Orthorhombic ZnGeO2 from first principles

ZnGeO2 was built from SnGeO2 (Cmc21; itself made from SnO by substitution) by replacing Sn by Zn.

Method
The geometry is from rev-vdW-DF2 (VASP, 520 eV cutoff) under symmetry constraints. Single-point runs followed with G0W0@PBE (VASP) and TASK (GPAW).

Computing times, on virtual CPUs of a shared server
Method | k-points | One run
rev-vdW-DF2 (VASP) | 8×8×3 | not given
TASK (GPAW) | 8×8×3 | 8.9 min on 2 CPUs
HSE06@PBE (GPAW) | 5×5×2 | 5.6 min on 2 CPUs
G0W0@PBE (VASP) | 4×4×1 | not given
One run is the wall time to compute the 8-atom cell from scratch, at fixed geometry with those k-points, plus any analysis of its bands, orbitals and charges, which differs between methods.

An atom moved by 0.9 Å as the cell relaxed, so its bonds may not be those that it was built with. A machine-learned potential finds that this structure, once disturbed, distorts and gains at least 110 meV per atom. The G0W0@PBE k-mesh misses a band edge, which was reached by a step of 0.38 eV along the rev-vdW-DF2 bands. In rev-vdW-DF2, the valence edge lies off the points of symmetry and was only roughly located, which at times puts the hole mass 10% or more off.

Properties
Property | rev-vdW-DF2 | G0W0@PBE | TASK
Band gap (eV) | 1.31 | 2.20 | 2.34
Formation energy (eV/atom) | −1.321 | n/a | n/a
Volume per atom (Å³) | 11.91 | n/a | n/a
Harmonic-mean electron mass (m_e) | 0.353 | n/a | 0.357
Harmonic-mean hole mass (m_e) | 0.72 | n/a | 0.75

In rev-vdW-DF2 the gap is indirect; the valence edge is mainly O p.

Structure
The crystal is orthorhombic (Cmc21). Its primitive cell in POSCAR format:
ZnGeO2
1.0
2.1499 -2.3784 0
2.1499 2.3784 0
0 0 9.3143
O Ge Zn
4 2 2
Direct
0.7954 0.2046 0.9734
0.2046 0.7954 0.4734
0.2666 0.7334 0.8072
0.7334 0.2666 0.3072
0.1892 0.8108 0.0027
0.8108 0.1892 0.5027
0.6826 0.3174 0.7583
0.3174 0.6826 0.2583

Zn has 1 Ge at 2.46 and 4 O at 2.03 to 2.23 Å.